Relaxed structures: TiMoN2

Films of TiMoN2 with (11-20) faces were cut to different thicknesses. Each has the bulk's composition, and bare surfaces. The in-plane lattice was held at the bulk's, and all atoms relaxed.

TiMoN2 (P-6m2), relaxed in PBE (Quantum ESPRESSO):
{"group": "P-6m2", "cell": {"a": 2.866, "c": 5.578}, "sites": [["Mo", "1f", "2/3", "1/3", 0.5], ["N", "2h", "1/3", "2/3", 0.2555], ["Ti", "1e", "2/3", "1/3", 0]]}

The (11-20) surface of TiMoN2 (P-6m2), 4.3 Å film, relaxed in PBE (Quantum ESPRESSO):
12
Lattice="5.5777 0 0 0 4.9643 0 0 0 15.8684" pbc="T T F"
N 1.427 0.727 6.62
N 4.15 0.727 6.62
Mo 2.789 4.217 6.637
Ti 0 4.298 6.583
Ti 0 1.566 7.934
Mo 2.789 1.71 7.934
N 1.359 3.285 7.934
N 4.218 3.285 7.934
N 1.427 0.727 9.248
N 4.15 0.727 9.248
Mo 2.789 4.217 9.232
Ti 0 4.298 9.285

The (11-20) surface of TiMoN2 (P-6m2), 5.7 Å film, relaxed in PBE (Quantum ESPRESSO):
16
Lattice="5.5777 0 0 0 4.9643 0 0 0 17.3027" pbc="T T F"
N 1.406 0.718 6.629
N 4.172 0.718 6.629
Mo 2.789 4.241 6.645
Ti 0 4.285 6.552
Ti 0 1.625 7.89
Mo 2.789 1.667 7.916
N 1.389 3.302 7.911
N 4.189 3.302 7.911
N 1.389 0.819 9.391
N 4.189 0.819 9.391
Ti 0 4.107 9.413
Mo 2.789 4.15 9.386
Mo 2.789 1.759 10.657
N 1.406 3.2 10.673
N 4.172 3.2 10.673
Ti 0 1.802 10.751

The (11-20) surface of TiMoN2 (P-6m2), 7.2 Å film, relaxed in PBE (Quantum ESPRESSO):
20
Lattice="5.5777 0 0 0 4.9643 0 0 0 18.7369" pbc="T T F"
Ti 0 4.297 6.541
N 1.416 0.712 6.629
N 4.162 0.712 6.629
Mo 2.789 4.229 6.631
Ti 0 1.612 7.88
Mo 2.789 1.683 7.922
N 1.404 3.302 7.929
N 4.173 3.302 7.929
N 1.406 0.842 9.368
N 4.172 0.842 9.368
Ti 0 4.142 9.368
Mo 2.789 4.12 9.368
Mo 2.789 1.683 10.815
N 1.404 3.302 10.808
N 4.173 3.302 10.808
Ti 0 1.612 10.857
N 1.416 0.712 12.108
N 4.162 0.712 12.108
Mo 2.789 4.229 12.106
Ti 0 4.297 12.195

The (11-20) surface of TiMoN2 (P-6m2), 8.6 Å film, relaxed in PBE (Quantum ESPRESSO):
24
Lattice="5.5777 0 0 0 4.9643 0 0 0 20.1711" pbc="T T F"
Ti 0 4.295 6.541
N 1.413 0.714 6.625
N 4.165 0.714 6.625
Mo 2.789 4.227 6.641
Ti 0 1.622 7.867
Mo 2.789 1.682 7.91
N 1.408 3.305 7.936
N 4.17 3.305 7.936
N 1.413 0.832 9.374
N 4.165 0.832 9.374
Ti 0 4.128 9.368
Mo 2.789 4.131 9.386
Ti 0 1.646 10.803
Mo 2.789 1.649 10.785
N 1.413 3.315 10.797
N 4.165 3.315 10.797
N 1.408 0.822 12.236
N 4.17 0.822 12.236
Ti 0 4.104 12.304
Mo 2.789 4.164 12.261
Mo 2.789 1.745 13.53
N 1.413 3.196 13.546
N 4.165 3.196 13.546
Ti 0 1.813 13.63
